Relaxed structures: Mg2Cd3S3Te2

One point defect at a time was put into Mg2Cd3S3Te2: S vacancy (site 1 of 3); Te vacancy (next to 1 Cd and 3 Mg); H interstitial. The perfect cell has 30 atoms. Its lattice was held, and the atoms relaxed.

Mg2Cd3S3Te2 (Cm), relaxed in r2SCAN:
{"group": "Cm", "cell": {"a": 7.444, "b": 4.298, "c": 17.807, "beta": 98.01}, "sites": [["Cd", "2a", 0.0959, 0.5, 0.7879], ["Cd", "2a", 0.2002, 0, 0.6002], ["Cd", "2a", 0.3048, 0.5, 0.4146], ["Mg", "2a", 0.004, 0, 0.0118], ["Mg", "2a", 0.3959, 0, 0.1875], ["S", "2a", 0.0503, 0, 0.1506], ["S", "2a", 0.2482, 0, 0.745], ["S", "2a", 0.3528, 0.5, 0.5582], ["Te", "2a", 0.1495, 0.5, 0.9484], ["Te", "2a", 0.4485, 0, 0.3457]]}

Mg2Cd3S3Te2 (Cm), relaxed in PBEsol:
{"group": "Cm", "cell": {"a": 7.387, "b": 4.265, "c": 17.687, "beta": 98.0}, "sites": [["Cd", "2a", 0.0955, 0.5, 0.7869], ["Cd", "2a", 0.2002, 0, 0.6], ["Cd", "2a", 0.305, 0.5, 0.4154], ["Mg", "2a", 0.004, 0, 0.0118], ["Mg", "2a", 0.396, 0, 0.188], ["S", "2a", 0.0505, 0, 0.1514], ["S", "2a", 0.248, 0, 0.7445], ["S", "2a", 0.353, 0.5, 0.5585], ["Te", "2a", 0.149, 0.5, 0.9468], ["Te", "2a", 0.4488, 0, 0.3467]]}

A neutral S vacancy (site 1 of 3) in Mg2Cd3S3Te2 (Cm), 30-atom cell, relaxed in r2SCAN:
29
Lattice="0 7.4445 0 6.4471 -3.7222 0 -2.149 -1.2407 -17.633" pbc="T T T"
Te 4.206 -2.428 -16.788
Te 2.15 1.134 -16.788
Te 0.09 5.015 -16.784
Cd 4.279 -2.47 -13.948
Cd 2.149 1.219 -13.948
Cd 0.015 4.972 -13.945
S -0.014 0.007 -13.152
S 2.149 3.707 -13.152
S 4.308 0.006 -13.144
Cd -0.004 0.002 -10.6
Cd 4.302 0.002 -10.589
Cd 2.149 3.718 -10.6
S 2.147 -1.242 -9.818
S 0.003 2.48 -9.805
S 4.298 2.485 -9.805
Cd 2.13 -1.252 -7.285
Cd 0.02 2.47 -7.272
Cd 4.298 2.504 -7.272
Te 4.295 -2.455 -6.027
Te 2.17 1.225 -6.027
Te -0.019 4.952 -6.027
Mg 4.299 -2.548 -3.236
Mg 2.092 1.275 -3.236
Mg 0.063 4.999 -3.237
S 0.001 0.001 -2.606
S 2.151 3.723 -2.606
Mg 4.294 -0.002 -0.635
Mg 0 0 -0.134
Mg 2.15 3.722 -0.134

A neutral S vacancy (site 1 of 3) in Mg2Cd3S3Te2 (Cm), 30-atom cell, relaxed in PBEsol:
29
Lattice="0 7.3867 0 6.397 -3.6933 0 -2.1323 -1.2311 -17.5146" pbc="T T T"
Te 0.105 -2.402 -16.652
Te 4.159 -2.4 -16.656
Te 2.134 1.108 -16.656
Cd 4.245 -2.451 -13.842
Cd 2.133 1.209 -13.842
Cd 0.015 4.933 -13.837
S -0.015 0.008 -13.061
S 4.276 0.006 -13.051
S 2.132 3.676 -13.061
Cd -0.004 0.003 -10.526
Cd 4.27 0.003 -10.514
Cd 2.133 3.689 -10.526
S 2.13 -1.233 -9.758
S 0.004 2.46 -9.744
S 4.265 2.467 -9.744
Cd 2.112 -1.243 -7.248
Cd 0.02 2.451 -7.233
Cd 4.265 2.485 -7.233
Te 4.261 -2.433 -6.001
Te 2.156 1.214 -6.001
Te -0.02 4.913 -6
Mg 4.265 -2.499 -3.212
Mg 2.101 1.25 -3.212
Mg 0.037 4.946 -3.212
S 0.001 0.001 -2.598
S 2.134 3.693 -2.598
Mg 4.261 -0.002 -0.653
Mg 0.001 0.001 -0.132
Mg 2.133 3.694 -0.132

A neutral Te vacancy (next to 1 Cd and 3 Mg) in Mg2Cd3S3Te2 (Cm), 30-atom cell, relaxed in r2SCAN:
29
Lattice="0 7.4445 0 6.4471 -3.7222 0 -2.149 -1.2407 -17.633" pbc="T T T"
Mg 4.296 -4.68 -17.623
Mg 2.393 -1.384 -17.623
Mg -0.237 2.345 -17.625
Te 2.15 1.239 -16.726
Te -0.001 4.965 -16.726
Cd 4.296 -2.483 -14.667
Cd 2.149 1.24 -13.853
Cd -0.001 4.963 -13.853
S 4.298 -0.096 -13.284
S -0.083 0.048 -13.284
S 2.228 3.768 -13.283
Cd 4.302 -0.062 -10.708
Cd -0.052 0.034 -10.708
Cd 2.193 3.747 -10.708
S 2.118 -1.224 -9.888
S 4.297 2.447 -9.888
S 0.027 2.497 -9.863
Cd 2.141 -1.236 -7.337
Cd 0.009 2.486 -7.299
Cd 4.298 2.472 -7.337
Te 4.287 -2.488 -6.061
Te 2.161 1.233 -6.037
Te 0 4.977 -6.037
Mg 4.286 -2.488 -3.223
Mg 2.165 1.233 -3.208
Mg 0.001 4.981 -3.208
S 4.358 -0.035 -2.471
S 0 0.07 -2.471
S 2.094 3.69 -2.473

A neutral Te vacancy (next to 1 Cd and 3 Mg) in Mg2Cd3S3Te2 (Cm), 30-atom cell, relaxed in PBEsol:
29
Lattice="0 7.3867 0 6.397 -3.6933 0 -2.1323 -1.2311 -17.5146" pbc="T T T"
Mg 4.263 -4.56 -17.493
Mg 2.447 -1.415 -17.493
Mg -0.309 2.284 -17.495
Te 2.134 1.229 -16.637
Te -0.001 4.927 -16.637
Cd 4.262 -2.464 -14.372
Cd 2.132 1.23 -13.818
Cd -0.001 4.925 -13.818
S 4.265 -0.077 -13.186
S -0.066 0.039 -13.186
S 2.195 3.729 -13.185
Cd -0.041 0.029 -10.624
Cd 4.269 -0.05 -10.624
Cd 2.164 3.712 -10.623
S 2.106 -1.217 -9.832
S 4.264 2.433 -9.832
S 0.022 2.475 -9.802
Cd 2.125 -1.227 -7.299
Cd 0.008 2.467 -7.256
Cd 4.264 2.454 -7.299
Te 4.252 -2.469 -6.041
Te 2.146 1.223 -6.019
Te 0 4.941 -6.019
Mg 4.248 -2.472 -3.198
Mg 2.153 1.221 -3.184
Mg 0.001 4.947 -3.184
S 4.322 -0.034 -2.462
S 0 0.067 -2.462
S 2.079 3.663 -2.463

A neutral H interstitial in Mg2Cd3S3Te2 (Cm), 30-atom cell, relaxed in r2SCAN:
31
Lattice="0 7.4445 0 6.4471 -3.7222 0 -2.149 -1.2407 -17.633" pbc="T T T"
Te 4.049 -2.338 -16.789
Te 2.397 1.384 -16.784
Te 0 4.675 -16.789
Cd 4.282 -2.473 -13.983
Cd 2.164 1.249 -13.977
Cd -0.001 4.945 -13.983
S -0.002 -0.001 -13.252
S 4.299 -0.001 -13.179
S 2.149 3.724 -13.179
Cd -0.004 -0.003 -10.701
Cd 4.304 -0.003 -10.645
Cd 2.15 3.729 -10.645
S 2.141 -1.227 -9.907
S 0.008 2.468 -9.907
S 4.3 2.482 -9.906
Cd 2.142 -1.185 -7.385
Cd 0.045 2.447 -7.385
Cd 4.26 2.459 -7.385
Te 4.293 -2.478 -6.189
Te 0 4.957 -6.189
Te 2.153 1.243 -6.042
Mg 4.298 -2.481 -3.347
Mg 0 4.963 -3.347
Mg 2.149 1.241 -3.072
S -0.063 -0.036 -2.79
S 4.361 -0.036 -2.789
S 2.149 3.795 -2.789
H 2.149 1.241 -1.071
Mg 0.385 0.222 -0.393
Mg 3.911 0.224 -0.392
Mg 2.149 3.275 -0.392

A neutral H interstitial in Mg2Cd3S3Te2 (Cm), 30-atom cell, relaxed in PBEsol:
31
Lattice="0 7.3867 0 6.397 -3.6933 0 -2.1323 -1.2311 -17.5146" pbc="T T T"
Te 3.998 -2.309 -16.655
Te -0.001 4.617 -16.655
Te 2.397 1.384 -16.65
Cd 4.249 -2.454 -13.875
Cd 2.146 1.239 -13.869
Cd -0.001 4.907 -13.875
S -0.002 -0.001 -13.16
S 4.266 -0.001 -13.086
S 2.132 3.695 -13.086
Cd -0.004 -0.002 -10.626
Cd 4.271 -0.002 -10.57
Cd 2.134 3.7 -10.57
S 2.125 -1.217 -9.847
S 0.008 2.449 -9.847
S 4.267 2.464 -9.846
Cd 2.126 -1.178 -7.348
Cd 0.043 2.43 -7.348
Cd 4.231 2.443 -7.346
Te 4.26 -2.458 -6.161
Te 0.001 4.918 -6.161
Te 2.137 1.234 -6.021
Mg 4.264 -2.462 -3.329
Mg 0 4.924 -3.329
Mg 2.132 1.231 -3.079
S -0.058 -0.034 -2.78
S 4.322 -0.033 -2.779
S 2.132 3.76 -2.779
H 2.132 1.231 -1.054
Mg 0.391 0.226 -0.383
Mg 3.871 0.227 -0.383
Mg 2.132 3.239 -0.383
